Computed properties of PNbS4 (I-4)

This crystal was derived from SbNbS4 (I-4; itself made from GeS2 by substitution) by replacing Sb by P.

Method
VASP relaxed the cell in PBEsol, with PBE PAW potentials (P, S, Nb_sv), a 450 eV cutoff, Gaussian smearing of 0.02 eV. A copy was also relaxed with the machine-learned potential MACE-MPA-0, r2SCAN+D3(BJ) (our DFT code) and PBE+D3(BJ) (our DFT code).

Computing times, on virtual CPUs of a shared Intel Xeon (Granite Rapids) server
Method | k-points | One run
PBEsol (VASP) | 6×6×6 | not given
PBE+D3(BJ) (our DFT code) | 6×6×6 | 21 s on 1 CPU
r2SCAN+D3(BJ) (our DFT code) | 6×6×6 | 26 s on 1 CPU
MACE-MPA-0 | n/a | under 1 s on 1 CPU
One run is the wall time to compute the 6-atom cell from scratch, at fixed geometry with those k-points, plus any analysis of its bands, orbitals and charges, which differs between methods.

The formation energy's elemental references include orthorhombic P and the S8 molecule.

Structure
data_PNbS4
_symmetry_space_group_name_H-M 'I-4'
_symmetry_Int_Tables_number 82
_cell_length_a 5.555
_cell_length_b 5.555
_cell_length_c 9.475
_cell_angle_alpha 90
_cell_angle_beta 90
_cell_angle_gamma 90
loop_
_atom_site_label
_atom_site_fract_x
_atom_site_fract_y
_atom_site_fract_z
S1 0.2722 0.2724 0.3777
Nb1 0 0.5 0.25
P1 0 0 0

Nb has 4 S at 2.31 Å; P has 4 S at 2.13 Å.

Properties
Property | PBEsol | MACE-MPA-0 | r2SCAN+D3(BJ) | PBE+D3(BJ)
Formation energy (eV/atom) | −0.349 | −0.335 | −0.501 | −0.410
Volume per atom (Å³) | 24.36 | 26.67 | 24.39 | 23.43
Bulk modulus (GPa) | n/a | 7 | n/a | n/a
Highest TO phonon at Γ (cm⁻¹) | n/a | 315 | n/a | n/a

It has no band gap in PBEsol.

Stability
At 0 K, PBEsol in our DFT code finds no imaginary vibration at the zone centre.